Relaxed structures: Pt2Si

Hydrostatic pressure was applied to Pt2Si. The atoms and the lattice relaxed at each pressure.

Pt2Si (I4/mmm), at 1.5 GPa, relaxed in PBEsol (our DFT code):
{"group": "I4/mmm", "cell": {"a": 3.922, "c": 5.929}, "sites": [["Pt", "4d", 0, 0.5, 0.25], ["Si", "2a", 0, 0, 0]]}

Pt2Si (I4/mmm), at 1.5 GPa, relaxed in RPBE (VASP):
{"group": "I4/mmm", "cell": {"a": 3.978, "c": 6.032}, "sites": [["Pt", "4d", 0, 0.5, 0.25], ["Si", "2a", 0, 0, 0]]}

Pt2Si (I4/mmm), at 1.5 GPa, relaxed in r2SCAN (our DFT code):
{"group": "I4/mmm", "cell": {"a": 3.935, "c": 5.947}, "sites": [["Pt", "4d", 0, 0.5, 0.25], ["Si", "2a", 0, 0, 0]]}

Pt2Si (I4/mmm), at 1.5 GPa, relaxed in PBE (SIESTA):
{"group": "I4/mmm", "cell": {"a": 3.97, "c": 6.035}, "sites": [["Pt", "4d", 0, 0.5, 0.25], ["Si", "2a", 0, 0, 0]]}

Pt2Si (I4/mmm), at 3 GPa, relaxed in PBEsol (our DFT code):
{"group": "I4/mmm", "cell": {"a": 3.915, "c": 5.912}, "sites": [["Pt", "4d", 0, 0.5, 0.25], ["Si", "2a", 0, 0, 0]]}

Pt2Si (I4/mmm), at 3 GPa, relaxed in RPBE (VASP):
{"group": "I4/mmm", "cell": {"a": 3.97, "c": 6.012}, "sites": [["Pt", "4d", 0, 0.5, 0.25], ["Si", "2a", 0, 0, 0]]}

Pt2Si (I4/mmm), at 3 GPa, relaxed in r2SCAN (our DFT code):
{"group": "I4/mmm", "cell": {"a": 3.928, "c": 5.93}, "sites": [["Pt", "4d", 0, 0.5, 0.25], ["Si", "2a", 0, 0, 0]]}

Pt2Si (I4/mmm), at 3 GPa, relaxed in PBE (SIESTA):
{"group": "I4/mmm", "cell": {"a": 3.962, "c": 6.013}, "sites": [["Pt", "4d", 0, 0.5, 0.25], ["Si", "2a", 0, 0, 0]]}

Pt2Si (I4/mmm), at 6 GPa, relaxed in PBEsol (our DFT code):
{"group": "I4/mmm", "cell": {"a": 3.903, "c": 5.879}, "sites": [["Pt", "4d", 0, 0.5, 0.25], ["Si", "2a", 0, 0, 0]]}

Pt2Si (I4/mmm), at 6 GPa, relaxed in RPBE (VASP):
{"group": "I4/mmm", "cell": {"a": 3.955, "c": 5.975}, "sites": [["Pt", "4d", 0, 0.5, 0.25], ["Si", "2a", 0, 0, 0]]}

Pt2Si (I4/mmm), at 6 GPa, relaxed in r2SCAN (our DFT code):
{"group": "I4/mmm", "cell": {"a": 3.915, "c": 5.898}, "sites": [["Pt", "4d", 0, 0.5, 0.25], ["Si", "2a", 0, 0, 0]]}

Pt2Si (I4/mmm), at 6 GPa, relaxed in PBE (SIESTA):
{"group": "I4/mmm", "cell": {"a": 3.947, "c": 5.977}, "sites": [["Pt", "4d", 0, 0.5, 0.25], ["Si", "2a", 0, 0, 0]]}
